CaY2Se4 (P2/m)

This crystal was built from CaY2Te4 (P2/m) by replacing Te by Se.

PBEsol: plane-wave DFT (VASP), gave the structure
HSE06@PBE: hybrid DFT (GPAW), at the PBEsol geometry
PET-OMat-S: machine-learned potential, relaxed for itself
r2SCAN: meta-GGA DFT (GPAW), relaxed for itself

Computing times, on virtual CPUs of a shared server
Method | k-points | One run
PBEsol (VASP) | 4×6×4 | not given
r2SCAN (GPAW) | 4×6×4 | 9.9 min on 4 CPUs
r2SCAN (VASP) | 4×6×4 | not given
HSE06@PBE (GPAW) | 2×4×2 | 2.4 min on 2 CPUs
PET-OMat-S | n/a | under 1 s on 1 CPU
One run is the wall time to compute the 7-atom cell from scratch, at fixed geometry with those k-points, plus any analysis of its bands, orbitals and charges, which differs between methods.

The crystal is monoclinic (P2/m). Its primitive cell in extended XYZ format, in Å:
7
Lattice="6.9547 0 0.0036 0 4.0794 0 -2.1945 0 6.7612" pbc="T T T"
Ca 2.38 0 3.382
Y 0 0 0
Y 3.477 2.04 0.002
Se 3.62 2.04 5.116
Se 0.112 0 5.179
Se 1.14 2.04 1.649
Se 4.649 0 1.586

Ca has 6 Se at 2.89 to 2.95 Å; Y has 6 Se at 2.80 to 2.86 Å.

At 0 K, PBEsol finds no imaginary vibration at the zone centre.

Property | Method and value
Band gap (eV) | PBEsol gives 0.99, HSE06@PBE gives 2.06, r2SCAN gives 1.54
Formation energy (eV/atom) | PBEsol gives −1.928, PET-OMat-S gives −1.932
Volume per atom (Å³) | PBEsol gives 27.41, PET-OMat-S gives 28.76, r2SCAN gives 28.40
Bulk modulus (GPa) | PBEsol gives 45, PET-OMat-S gives 40
Harmonic-mean electron mass (m_e) | PBEsol gives 0.386
Harmonic-mean hole mass (m_e) | PBEsol gives 0.51
Shear modulus (GPa) | PBEsol gives 30, PET-OMat-S gives 26
Debye temperature from elasticity (K) | PBEsol gives 277, PET-OMat-S gives 262

In PBEsol the gap is direct; the valence edge is mainly Se p; the conduction edge is mainly Y d.